Relaxed structures: Sn2SbNbO6

In Sn2SbNbO6, every Nb atom was replaced by V or Ta. Each began in the structure of Sn2SbNbO6, and the atoms and the lattice relaxed within its symmetry.

Sn2SbVO6 (Pmm2), held on the lattice of Sn2SbNbO6, spin-polarized, relaxed in PBEsol:
{"group": "Pmm2", "cell": {"a": 3.982, "b": 5.633, "c": 6.637}, "sites": [["O", "1b", 0, 0.5, 0.8986], ["O", "1c", 0.5, 0, 0.0822], ["O", "2g", 0, 0.2364, 0.3651], ["O", "2h", 0.5, 0.2735, 0.6611], ["Sb", "1a", 0, 0, 0.1378], ["Sn", "1a", 0, 0, 0.6347], ["Sn", "1d", 0.5, 0.5, 0.3578], ["V", "1d", 0.5, 0.5, 0.8365]]}
